Relaxed structures: Si5C3

A uniaxial stress strained Si5C3 along [0001]. Positive strain is tensile. The atoms and the rest of the lattice relaxed, so that the only stress is the imposed one.

Si5C3 (R3m), relaxed in r2SCAN+D3(BJ)-ATM:
{"group": "R3m", "cell": {"a": 3.157, "c": 34.183}, "sites": [["C", "3a", 0, 0, 0.3179], ["C", "3a", 0, 0, 0.3657], ["C", "3a", 0, 0, 0.8785], ["Si", "3a", 0, 0, 0.0508], ["Si", "3a", 0, 0, 0.1188], ["Si", "3a", 0, 0, 0.563], ["Si", "3a", 0, 0, 0.6321], ["Si", "3a", 0, 0, 0.8233]]}

Si5C3 (R3m), relaxed in HSE12s:
{"group": "R3m", "cell": {"a": 3.139, "c": 34.27}, "sites": [["C", "3a", 0, 0, 0.3181], ["C", "3a", 0, 0, 0.3652], ["C", "3a", 0, 0, 0.8787], ["Si", "3a", 0, 0, 0.0503], ["Si", "3a", 0, 0, 0.1183], ["Si", "3a", 0, 0, 0.5631], ["Si", "3a", 0, 0, 0.6323], ["Si", "3a", 0, 0, 0.8238]]}

Si5C3 (R3m), -2% uniaxial strain along [0001], relaxed in r2SCAN:
{"group": "R3m", "cell": {"a": 3.187, "c": 33.575}, "sites": [["C", "3a", 0, 0, 0.1215], ["C", "3a", 0, 0, 0.634], ["C", "3a", 0, 0, 0.6824], ["Si", "3a", 0, 0, 0.1772], ["Si", "3a", 0, 0, 0.368], ["Si", "3a", 0, 0, 0.4374], ["Si", "3a", 0, 0, 0.8806], ["Si", "3a", 0, 0, 0.949]]}

Si5C3 (R3m), -2% uniaxial strain along [0001], relaxed in PBEsol:
{"group": "R3m", "cell": {"a": 3.153, "c": 34.043}, "sites": [["C", "3a", 0, 0, 0.1211], ["C", "3a", 0, 0, 0.6348], ["C", "3a", 0, 0, 0.6819], ["Si", "3a", 0, 0, 0.1762], ["Si", "3a", 0, 0, 0.3679], ["Si", "3a", 0, 0, 0.4369], ["Si", "3a", 0, 0, 0.8817], ["Si", "3a", 0, 0, 0.9495]]}

Si5C3 (R3m), -2% uniaxial strain along [0001], relaxed in r2SCAN+D3(BJ)-ATM:
{"group": "R3m", "cell": {"a": 3.175, "c": 33.501}, "sites": [["C", "3a", 0, 0, 0.3176], ["C", "3a", 0, 0, 0.366], ["C", "3a", 0, 0, 0.8786], ["Si", "3a", 0, 0, 0.051], ["Si", "3a", 0, 0, 0.1193], ["Si", "3a", 0, 0, 0.5627], ["Si", "3a", 0, 0, 0.6319], ["Si", "3a", 0, 0, 0.8229]]}

Si5C3 (R3m), -2% uniaxial strain along [0001], relaxed in HSE06:
{"group": "R3m", "cell": {"a": 3.168, "c": 33.652}, "sites": [["C", "3a", 0, 0, 0.1213], ["C", "3a", 0, 0, 0.6344], ["C", "3a", 0, 0, 0.6821], ["Si", "3a", 0, 0, 0.1768], ["Si", "3a", 0, 0, 0.3679], ["Si", "3a", 0, 0, 0.4372], ["Si", "3a", 0, 0, 0.881], ["Si", "3a", 0, 0, 0.9493]]}

Si5C3 (R3m), -2% uniaxial strain along [0001], relaxed in HSE12s:
{"group": "R3m", "cell": {"a": 3.162, "c": 33.564}, "sites": [["C", "3a", 0, 0, 0.1213], ["C", "3a", 0, 0, 0.6344], ["C", "3a", 0, 0, 0.6821], ["Si", "3a", 0, 0, 0.1767], ["Si", "3a", 0, 0, 0.3679], ["Si", "3a", 0, 0, 0.4372], ["Si", "3a", 0, 0, 0.881], ["Si", "3a", 0, 0, 0.9494]]}

Si5C3 (R3m), -1% uniaxial strain along [0001], relaxed in r2SCAN:
{"group": "R3m", "cell": {"a": 3.175, "c": 33.918}, "sites": [["C", "3a", 0, 0, 0.3178], ["C", "3a", 0, 0, 0.3658], ["C", "3a", 0, 0, 0.8785], ["Si", "3a", 0, 0, 0.0509], ["Si", "3a", 0, 0, 0.1191], ["Si", "3a", 0, 0, 0.5628], ["Si", "3a", 0, 0, 0.632], ["Si", "3a", 0, 0, 0.8231]]}

Si5C3 (R3m), -1% uniaxial strain along [0001], relaxed in PBEsol:
{"group": "R3m", "cell": {"a": 3.131, "c": 34.391}, "sites": [["C", "3a", 0, 0, 0.3181], ["C", "3a", 0, 0, 0.3648], ["C", "3a", 0, 0, 0.8792], ["Si", "3a", 0, 0, 0.0501], ["Si", "3a", 0, 0, 0.1175], ["Si", "3a", 0, 0, 0.5637], ["Si", "3a", 0, 0, 0.6321], ["Si", "3a", 0, 0, 0.8245]]}

Si5C3 (R3m), -1% uniaxial strain along [0001], relaxed in r2SCAN+D3(BJ)-ATM:
{"group": "R3m", "cell": {"a": 3.163, "c": 33.842}, "sites": [["C", "3a", 0, 0, 0.1214], ["C", "3a", 0, 0, 0.6342], ["C", "3a", 0, 0, 0.6823], ["Si", "3a", 0, 0, 0.1768], ["Si", "3a", 0, 0, 0.368], ["Si", "3a", 0, 0, 0.4371], ["Si", "3a", 0, 0, 0.8811], ["Si", "3a", 0, 0, 0.9492]]}

Si5C3 (R3m), -1% uniaxial strain along [0001], relaxed in HSE06:
{"group": "R3m", "cell": {"a": 3.151, "c": 33.995}, "sites": [["C", "3a", 0, 0, 0.1211], ["C", "3a", 0, 0, 0.6347], ["C", "3a", 0, 0, 0.682], ["Si", "3a", 0, 0, 0.1762], ["Si", "3a", 0, 0, 0.3678], ["Si", "3a", 0, 0, 0.4369], ["Si", "3a", 0, 0, 0.8816], ["Si", "3a", 0, 0, 0.9496]]}

Si5C3 (R3m), -1% uniaxial strain along [0001], relaxed in HSE12s:
{"group": "R3m", "cell": {"a": 3.144, "c": 33.907}, "sites": [["C", "3a", 0, 0, 0.1211], ["C", "3a", 0, 0, 0.6347], ["C", "3a", 0, 0, 0.6821], ["Si", "3a", 0, 0, 0.1762], ["Si", "3a", 0, 0, 0.3678], ["Si", "3a", 0, 0, 0.4369], ["Si", "3a", 0, 0, 0.8816], ["Si", "3a", 0, 0, 0.9496]]}

Si5C3 (R3m), +1% uniaxial strain along [0001], relaxed in r2SCAN:
{"group": "R3m", "cell": {"a": 3.162, "c": 34.603}, "sites": [["C", "3a", 0, 0, 0.3181], ["C", "3a", 0, 0, 0.3656], ["C", "3a", 0, 0, 0.8783], ["Si", "3a", 0, 0, 0.0507], ["Si", "3a", 0, 0, 0.1188], ["Si", "3a", 0, 0, 0.5629], ["Si", "3a", 0, 0, 0.6322], ["Si", "3a", 0, 0, 0.8233]]}

Si5C3 (R3m), +1% uniaxial strain along [0001], relaxed in PBEsol:
{"group": "R3m", "cell": {"a": 3.1, "c": 35.085}, "sites": [["C", "3a", 0, 0, 0.1202], ["C", "3a", 0, 0, 0.6359], ["C", "3a", 0, 0, 0.6818], ["Si", "3a", 0, 0, 0.1743], ["Si", "3a", 0, 0, 0.3677], ["Si", "3a", 0, 0, 0.4356], ["Si", "3a", 0, 0, 0.8839], ["Si", "3a", 0, 0, 0.9506]]}

Si5C3 (R3m), +1% uniaxial strain along [0001], relaxed in r2SCAN+D3(BJ)-ATM:
{"group": "R3m", "cell": {"a": 3.152, "c": 34.526}, "sites": [["C", "3a", 0, 0, 0.3181], ["C", "3a", 0, 0, 0.3656], ["C", "3a", 0, 0, 0.8784], ["Si", "3a", 0, 0, 0.0507], ["Si", "3a", 0, 0, 0.1188], ["Si", "3a", 0, 0, 0.563], ["Si", "3a", 0, 0, 0.6322], ["Si", "3a", 0, 0, 0.8234]]}

Si5C3 (R3m), +1% uniaxial strain along [0001], relaxed in HSE06:
{"group": "R3m", "cell": {"a": 3.141, "c": 34.682}, "sites": [["C", "3a", 0, 0, 0.3183], ["C", "3a", 0, 0, 0.3651], ["C", "3a", 0, 0, 0.8786], ["Si", "3a", 0, 0, 0.0503], ["Si", "3a", 0, 0, 0.1182], ["Si", "3a", 0, 0, 0.5632], ["Si", "3a", 0, 0, 0.6324], ["Si", "3a", 0, 0, 0.8239]]}

Si5C3 (R3m), +1% uniaxial strain along [0001], relaxed in HSE12s:
{"group": "R3m", "cell": {"a": 3.133, "c": 34.592}, "sites": [["C", "3a", 0, 0, 0.1214], ["C", "3a", 0, 0, 0.6349], ["C", "3a", 0, 0, 0.6817], ["Si", "3a", 0, 0, 0.1761], ["Si", "3a", 0, 0, 0.3676], ["Si", "3a", 0, 0, 0.4368], ["Si", "3a", 0, 0, 0.8818], ["Si", "3a", 0, 0, 0.9497]]}

Si5C3 (R3m), +2% uniaxial strain along [0001], relaxed in r2SCAN:
{"group": "R3m", "cell": {"a": 3.156, "c": 34.945}, "sites": [["C", "3a", 0, 0, 0.1217], ["C", "3a", 0, 0, 0.6346], ["C", "3a", 0, 0, 0.6818], ["Si", "3a", 0, 0, 0.1766], ["Si", "3a", 0, 0, 0.3677], ["Si", "3a", 0, 0, 0.437], ["Si", "3a", 0, 0, 0.8813], ["Si", "3a", 0, 0, 0.9494]]}

Si5C3 (R3m), +2% uniaxial strain along [0001], relaxed in PBEsol:
{"group": "R3m", "cell": {"a": 3.091, "c": 35.433}, "sites": [["C", "3a", 0, 0, 0.3183], ["C", "3a", 0, 0, 0.3639], ["C", "3a", 0, 0, 0.8799], ["Si", "3a", 0, 0, 0.0491], ["Si", "3a", 0, 0, 0.1158], ["Si", "3a", 0, 0, 0.5646], ["Si", "3a", 0, 0, 0.6323], ["Si", "3a", 0, 0, 0.826]]}

Si5C3 (R3m), +2% uniaxial strain along [0001], relaxed in r2SCAN+D3(BJ)-ATM:
{"group": "R3m", "cell": {"a": 3.144, "c": 34.868}, "sites": [["C", "3a", 0, 0, 0.1216], ["C", "3a", 0, 0, 0.6346], ["C", "3a", 0, 0, 0.6818], ["Si", "3a", 0, 0, 0.1764], ["Si", "3a", 0, 0, 0.3677], ["Si", "3a", 0, 0, 0.4369], ["Si", "3a", 0, 0, 0.8814], ["Si", "3a", 0, 0, 0.9494]]}

Si5C3 (R3m), +2% uniaxial strain along [0001], relaxed in HSE12s:
{"group": "R3m", "cell": {"a": 3.116, "c": 34.934}, "sites": [["C", "3a", 0, 0, 0.3183], ["C", "3a", 0, 0, 0.3648], ["C", "3a", 0, 0, 0.8789], ["Si", "3a", 0, 0, 0.0499], ["Si", "3a", 0, 0, 0.1175], ["Si", "3a", 0, 0, 0.5636], ["Si", "3a", 0, 0, 0.6325], ["Si", "3a", 0, 0, 0.8245]]}

Si5C3 (R3m), +2% uniaxial strain along [0001], other dimensions held, relaxed in r2SCAN:
{"group": "R3m", "cell": {"a": 3.167, "c": 34.945}, "sites": [["C", "3a", 0, 0, 0.3182], ["C", "3a", 0, 0, 0.3655], ["C", "3a", 0, 0, 0.8782], ["Si", "3a", 0, 0, 0.0506], ["Si", "3a", 0, 0, 0.1189], ["Si", "3a", 0, 0, 0.5629], ["Si", "3a", 0, 0, 0.6323], ["Si", "3a", 0, 0, 0.8233]]}

Si5C3 (R3m), +2% uniaxial strain along [0001], other dimensions held, relaxed in PBEsol:
{"group": "R3m", "cell": {"a": 3.118, "c": 35.433}, "sites": [["C", "3a", 0, 0, 0.1202], ["C", "3a", 0, 0, 0.636], ["C", "3a", 0, 0, 0.6817], ["Si", "3a", 0, 0, 0.1743], ["Si", "3a", 0, 0, 0.3676], ["Si", "3a", 0, 0, 0.4356], ["Si", "3a", 0, 0, 0.8839], ["Si", "3a", 0, 0, 0.9508]]}

Si5C3 (R3m), +2% uniaxial strain along [0001], other dimensions held, relaxed in r2SCAN+D3(BJ)-ATM:
{"group": "R3m", "cell": {"a": 3.156, "c": 34.868}, "sites": [["C", "3a", 0, 0, 0.3182], ["C", "3a", 0, 0, 0.3655], ["C", "3a", 0, 0, 0.8783], ["Si", "3a", 0, 0, 0.0506], ["Si", "3a", 0, 0, 0.1188], ["Si", "3a", 0, 0, 0.563], ["Si", "3a", 0, 0, 0.6323], ["Si", "3a", 0, 0, 0.8234]]}

Si5C3 (R3m), +2% uniaxial strain along [0001], other dimensions held, relaxed in HSE06:
{"group": "R3m", "cell": {"a": 3.146, "c": 35.026}, "sites": [["C", "3a", 0, 0, 0.1214], ["C", "3a", 0, 0, 0.635], ["C", "3a", 0, 0, 0.6816], ["Si", "3a", 0, 0, 0.176], ["Si", "3a", 0, 0, 0.3675], ["Si", "3a", 0, 0, 0.4367], ["Si", "3a", 0, 0, 0.8819], ["Si", "3a", 0, 0, 0.9498]]}

Si5C3 (R3m), +2% uniaxial strain along [0001], other dimensions held, relaxed in HSE12s:
{"group": "R3m", "cell": {"a": 3.141, "c": 34.934}, "sites": [["C", "3a", 0, 0, 0.3184], ["C", "3a", 0, 0, 0.365], ["C", "3a", 0, 0, 0.8786], ["Si", "3a", 0, 0, 0.0501], ["Si", "3a", 0, 0, 0.1181], ["Si", "3a", 0, 0, 0.5632], ["Si", "3a", 0, 0, 0.6325], ["Si", "3a", 0, 0, 0.824]]}
